Computed properties of Y4SbS3 (I4/mmm)

The starting structure is a calculated one from the Alexandria database (agm002237357).

Method
r2SCAN: meta-GGA DFT, gave the structure
HSE06: hybrid DFT, relaxed for itself
PBEsol: plane-wave DFT, relaxed for itself

Computing times, on virtual CPUs of a shared AMD EPYC server
Method | k-points | One run
r2SCAN | 9×9×9 | 80 s on 1 CPU
PBEsol | 9×9×9 | 58 s on 1 CPU
r2SCAN+SOC | 9×9×9 | 87 s on 2 CPUs
HSE12s | 7×7×7 | 45 s on 8 CPUs
HSE06 | 7×7×7 | 38 s on 8 CPUs
One run is the wall time to compute the 8-atom cell from scratch, at fixed geometry with those k-points, plus any analysis of its bands, orbitals and charges, which differs between methods.

The formation energy's elemental references include the S8 molecule. The resistivity is only the part that phonons cause in a perfect, ordered crystal, by the Boltzmann equation with harmonic phonons and no thermal expansion. In tests, half of 74 compounds measured 1.1 to 2 times r2SCAN's value, or 1.2 to 2.1 times PBEsol's, in part from their defects. A quarter measured more, carbides often several times as much, and a few about a third less than was computed. The mean over directions is the inverse of the mean conductivity, and is near a polycrystal's value. HSE06 tends to make a metal's bands too wide and its moments too large, so a GGA is often nearer to measurement.

Properties
Formation energy (eV/atom): r2SCAN gives −2.001, HSE06 gives −1.932, PBEsol gives −1.834
Volume per atom (Å³): r2SCAN gives 23.50, HSE06 gives 23.23, PBEsol gives 22.61
Resistivity from phonons at 300 K (mean over directions), in μΩ cm: r2SCAN gives 40.6, PBEsol gives 36.8
Bulk modulus (GPa): PBEsol gives 88

It has no band gap in r2SCAN, and the states at the Fermi level are mainly Y d. It has none in HSE12s or HSE06 either.

Stability
At 0 K, r2SCAN finds no imaginary vibration in a supercell of 64 atoms.

Structure
The crystal is tetragonal (I4/mmm). Its primitive cell in POSCAR format:
Y4SbS3
1.0
-2.8728 2.8728 5.6954
2.8728 -2.8728 5.6954
2.8728 2.8728 -5.6954
S Y Sb
3 4 1
Direct
0.5 0.5 0
0.75 0.25 0.5
0.25 0.75 0.5
0.5 0 0.5
0 0.5 0.5
0.2609 0.2609 0
0.7391 0.7391 0
0 0 0